Relaxed structures: In2Ga2SeTe3

One point defect at a time was put into In2Ga2SeTe3: In-on-Ga antisite (next to 1 In and 3 Se); Se vacancy; Te vacancy (site 1 of 3). The perfect cell has 32 atoms. Its lattice was held, and the atoms relaxed.

In2Ga2SeTe3 (P3m1), relaxed in rVV10:
{"group": "P3m1", "cell": {"a": 4.211, "c": 17.118}, "sites": [["Ga", "1b", "1/3", "2/3", 0.8371], ["Ga", "1c", "2/3", "1/3", 0.1591], ["In", "1b", "1/3", "2/3", 0.6822], ["In", "1c", "2/3", "1/3", 0.3146], ["Se", "1b", "1/3", "2/3", 0.1001], ["Te", "1b", "1/3", "2/3", 0.4018], ["Te", "1c", "2/3", "1/3", 0.5946], ["Te", "1c", "2/3", "1/3", 0.9105]]}

A neutral In-on-Ga antisite (next to 1 In and 3 Se) in In2Ga2SeTe3 (P3m1), 32-atom cell, relaxed in rVV10:
{"group": "P3m1", "cell": {"a": 8.423, "c": 17.118}, "sites": [["Ga", "1b", "1/3", "2/3", 0.1633], ["Ga", "3d", 0.3335, 0.1668, 0.163], ["Ga", "3d", 0.5017, 0.0033, 0.8413], ["In", "1a", 0, 0, 0.6776], ["In", "1a", 0, 0, 0.8414], ["In", "1b", "1/3", "2/3", 0.3177], ["In", "3d", 0.3332, 0.1666, 0.3178], ["In", "3d", 0.5008, 0.0017, 0.6856], ["Se", "1b", "1/3", "2/3", 0.8986], ["Se", "3d", 0.3489, 0.1745, 0.9042], ["Te", "1a", 0, 0, 0.0896], ["Te", "1a", 0, 0, 0.4054], ["Te", "1b", "1/3", "2/3", 0.5996], ["Te", "3d", 0.0003, 0.5002, 0.4051], ["Te", "3d", 0.0007, 0.5003, 0.0899], ["Te", "3d", 0.3382, 0.1691, 0.5954]]}

A neutral In-on-Ga antisite (next to 1 In and 3 Se) in In2Ga2SeTe3 (P3m1), 32-atom cell, relaxed in r2SCAN+D3(BJ):
{"group": "P3m1", "cell": {"a": 8.228, "c": 17.234}, "sites": [["Ga", "1b", "1/3", "2/3", 0.1654], ["Ga", "3d", 0.3333, 0.1667, 0.1651], ["Ga", "3d", 0.5023, 0.0046, 0.839], ["In", "1a", 0, 0, 0.6792], ["In", "1a", 0, 0, 0.8388], ["In", "1b", "1/3", "2/3", 0.3158], ["In", "3d", 0.333, 0.1665, 0.3158], ["In", "3d", 0.5011, 0.0022, 0.6875], ["Se", "1b", "1/3", "2/3", 0.8948], ["Se", "3d", 0.3492, 0.1746, 0.9011], ["Te", "1a", 0, 0, 0.0931], ["Te", "1a", 0, 0, 0.402], ["Te", "1b", "1/3", "2/3", 0.6036], ["Te", "3d", 0.0001, 0.5001, 0.4016], ["Te", "3d", 0.0005, 0.5002, 0.0936], ["Te", "3d", 0.3386, 0.1693, 0.5988]]}

A neutral Se vacancy in In2Ga2SeTe3 (P3m1), 32-atom cell, relaxed in rVV10:
31
Lattice="8.4229 0 0 -4.2114 7.2944 0 0 0 17.1183" pbc="T T T"
Te 2.089 1.248 1.499
Te 6.308 1.248 1.499
Te -0.013 4.867 1.531
Te 4.198 4.859 1.528
Ga -0.013 2.431 2.792
Ga 4.198 2.429 2.79
Ga -2.126 6.112 2.763
Ga 2.1 6.112 2.763
In -0.013 2.449 5.443
In 4.198 2.444 5.446
In -2.119 6.118 5.418
In 2.093 6.118 5.418
Te 2.088 1.238 6.949
Te 6.309 1.238 6.949
Te -0.013 4.894 6.912
Te 4.198 4.896 6.91
Te 4.198 2.485 10.216
Te -2.145 6.124 10.169
Te 2.119 6.124 10.169
Te -0.013 2.894 10.572
In 2.025 1.276 11.611
In 6.372 1.276 11.611
In 4.198 4.921 11.708
In -0.013 5.509 12.119
Ga 2.66 0.638 14.118
Ga 5.737 0.638 14.118
Ga 4.198 4.841 14.393
Ga -0.013 4.575 14.859
Se 4.198 2.279 15.387
Se -2.259 6.084 15.578
Se 2.233 6.084 15.578

A neutral Te vacancy (site 1 of 3) in In2Ga2SeTe3 (P3m1), 32-atom cell, relaxed in rVV10:
{"group": "P3m1", "cell": {"a": 8.423, "c": 17.118}, "sites": [["Ga", "1b", "1/3", "2/3", 0.8403], ["Ga", "1c", "2/3", "1/3", 0.1678], ["Ga", "3d", 0.1712, 0.3424, 0.1643], ["Ga", "3d", 0.333, 0.1665, 0.8392], ["In", "1b", "1/3", "2/3", 0.6843], ["In", "1c", "2/3", "1/3", 0.3226], ["In", "3d", 0.1906, 0.3812, 0.3222], ["In", "3d", 0.3338, 0.1669, 0.6828], ["Se", "1c", "2/3", "1/3", 0.8996], ["Se", "3d", 0.1659, 0.3318, 0.8989], ["Te", "1b", "1/3", "2/3", 0.0829], ["Te", "1c", "2/3", "1/3", 0.5954], ["Te", "3d", 0.1673, 0.3346, 0.5955], ["Te", "3d", 0.3258, 0.1629, 0.4035], ["Te", "3d", 0.3338, 0.1669, 0.0941]]}

A neutral Te vacancy (site 1 of 3) in In2Ga2SeTe3 (P3m1), 32-atom cell, relaxed in r2SCAN+D3(BJ):
{"group": "P3m1", "cell": {"a": 8.228, "c": 17.234}, "sites": [["Ga", "1a", 0, 0, 0.8378], ["Ga", "1b", "1/3", "2/3", 0.1687], ["Ga", "3d", 0.323, 0.1615, 0.1672], ["Ga", "3d", 0.5001, 0.0001, 0.8363], ["In", "1a", 0, 0, 0.6865], ["In", "1b", "1/3", "2/3", 0.3189], ["In", "3d", 0.0002, 0.5001, 0.6846], ["In", "3d", 0.2857, 0.1429, 0.3201], ["Se", "1b", "1/3", "2/3", 0.8951], ["Se", "3d", 0.3346, 0.1673, 0.8951], ["Te", "1a", 0, 0, 0.0871], ["Te", "1b", "1/3", "2/3", 0.599], ["Te", "3d", 0.3313, 0.1656, 0.5993], ["Te", "3d", 0.5004, 0.0008, 0.0983], ["Te", "3d", 0.5031, 0.0062, 0.3995]]}
